Relaxed structures from a DFT study of Mn on Y's site in Y2O3 (Ia-3)

They can include metastable forms and reference structures, such as a clean host or a free molecule. Learned potentials proposed many of the starting structures, and made any amorphous part.

A periodic cell (MnO48Y31, charge +2, net moment 4 μB), relaxed in DD-RSH-CAM:
80
Lattice="0 0 -10.6087 0 10.6087 0 10.6087 0 0" pbc="T T T"
Y 7.963 2.264 -10.599
Y 2.636 2.998 -10.559
O 9.262 9.392 -9.773
O 3.86 1.395 -9.563
O 6.814 3.912 -9.571
O 1.484 6.754 -9.564
O 1.206 9.821 -9.459
O 9.769 1.325 -9.38
O 1.042 3.867 -9.216
O 6.356 6.81 -9.248
O 4.176 9.131 -9.218
O 6.736 1.047 -9.133
O 3.916 4.257 -9.127
O 9.222 6.431 -9.144
Y 10.584 7.949 -8.38
Y 5.337 2.68 -8.308
Y 7.613 5.318 -7.962
Y 8.351 10.593 -7.991
Y 3.08 0.08 -7.926
Y 2.308 5.331 -7.942
Y 0.055 2.648 -7.622
Y 5.297 7.948 -7.605
O 1.407 0.998 -6.795
O 9.246 4.245 -6.821
O 3.913 6.366 -6.773
O 9.582 9.125 -6.759
O 6.704 9.565 -6.815
O 4.268 1.483 -6.687
O 6.366 3.831 -6.699
O 1.032 6.817 -6.709
O 9.154 1.375 -6.431
O 1.486 3.897 -6.36
O 6.785 6.69 -6.365
O 3.811 9.246 -6.348
Y 2.663 2.298 -5.27
Y 7.963 2.987 -5.328
Y 0 5.293 -5.314
Y 5.305 5.298 -5.308
Y 2.645 7.616 -5.284
Y 7.953 8.301 -5.34
Y 0.006 10.6 -5.303
Y 5.318 10.6 -5.287
O 3.828 3.903 -4.255
O 9.136 6.696 -4.253
O 6.811 1.361 -4.249
O 1.474 9.226 -4.11
O 1.041 1.476 -3.872
O 9.56 3.795 -3.92
O 4.239 6.77 -3.923
O 6.366 9.113 -3.925
O 9.223 9.557 -3.854
O 3.899 1.032 -3.777
O 6.691 4.239 -3.834
O 1.362 6.353 -3.808
Y 5.321 2.645 -2.997
Y 10.542 7.925 -3.006
Y 2.995 5.271 -2.663
Y 8.296 5.273 -2.671
Y 7.609 10.549 -2.654
Y 2.252 0.034 -2.59
Y 10.59 2.64 -2.256
Y 5.293 7.934 -2.331
O 1.376 4.196 -1.477
O 6.695 6.355 -1.496
O 3.869 9.55 -1.48
O 6.421 1.469 -1.384
O 4.244 3.791 -1.372
O 9.565 6.756 -1.397
O 9.316 0.831 -1.296
O 3.813 6.681 -1.056
O 6.741 9.214 -1.059
O 0.848 9.325 -1.059
O 9.122 3.869 -1.049
O 1.236 1.305 -0.834
Y 7.953 7.627 -0.062
Y 5.313 0.007 -0.012
Mn 10.491 0.104 -0.025
Y 5.317 5.29 -0.01
Y 10.606 5.299 -0.01
Y 2.728 8.278 -0.02

A periodic cell (MnO48Y31, charge -2, net moment 4 μB), relaxed in DD-RSH-CAM:
80
Lattice="0 0 -10.6087 0 10.6087 0 10.6087 0 0" pbc="T T T"
Y 7.961 7.621 -10.605
Mn 0.143 0.142 -10.467
Y 2.563 2.931 -10.506
O 3.95 1.395 -9.635
O 6.785 3.921 -9.572
O 1.478 6.711 -9.572
O 9.068 9.187 -9.505
O 9.526 1.495 -9.223
O 0.975 3.951 -9.216
O 6.334 6.79 -9.229
O 4.258 9.149 -9.231
O 6.71 1.038 -9.132
O 3.907 4.262 -9.112
O 9.21 6.353 -9.142
O 1.387 9.527 -9.116
Y 5.317 2.648 -8.333
Y 10.595 7.997 -8.34
Y 2.93 0.105 -8.047
Y 2.277 5.318 -7.962
Y 7.611 5.301 -7.969
Y 8.333 10.606 -7.989
Y 0.104 2.564 -7.68
Y 5.281 7.982 -7.612
O 9.223 4.268 -6.793
O 3.914 6.357 -6.788
O 6.685 9.562 -6.794
O 1.394 0.976 -6.66
O 4.261 1.499 -6.703
O 6.356 3.823 -6.696
O 1.038 6.786 -6.69
O 9.562 9.119 -6.67
O 9.148 1.38 -6.352
O 6.778 6.687 -6.357
O 1.499 3.908 -6.349
O 3.816 9.224 -6.343
Y 2.647 2.278 -5.293
Y 7.981 2.998 -5.328
Y 5.298 5.299 -5.312
Y 10.602 5.286 -5.324
Y 2.642 7.612 -5.31
Y 7.952 8.305 -5.311
Y 5.286 10.603 -5.325
Y 10.596 10.605 -5.278
O 6.789 1.381 -4.276
O 3.822 3.915 -4.254
O 9.113 6.673 -4.273
O 1.468 9.211 -4.258
O 1.037 1.479 -3.9
O 9.561 3.817 -3.925
O 4.253 6.779 -3.924
O 6.336 9.114 -3.938
O 3.92 1.039 -3.825
O 6.686 4.254 -3.832
O 1.38 6.335 -3.821
O 9.209 9.537 -3.812
Y 5.3 2.642 -2.999
Y 0.005 7.962 -2.99
Y 8.304 5.3 -2.658
Y 7.62 0.006 -2.649
Y 2.998 5.282 -2.629
Y 2.27 10.596 -2.614
Y 10.604 2.622 -2.277
Y 5.299 7.952 -2.306
O 9.185 1.106 -1.544
O 1.379 4.259 -1.462
O 6.672 6.338 -1.497
O 3.94 9.562 -1.492
O 6.351 1.469 -1.4
O 4.267 3.818 -1.387
O 9.536 6.799 -1.401
O 1.105 9.068 -1.424
O 1.494 1.388 -1.084
O 6.798 9.21 -1.074
O 9.118 3.941 -1.048
O 3.816 6.686 -1.049
Y 7.996 2.27 -0.015
Y 5.285 5.287 -0.008
Y 10.604 5.333 -0.014
Y 2.622 8.333 -0.005
Y 5.332 10.597 -0.006
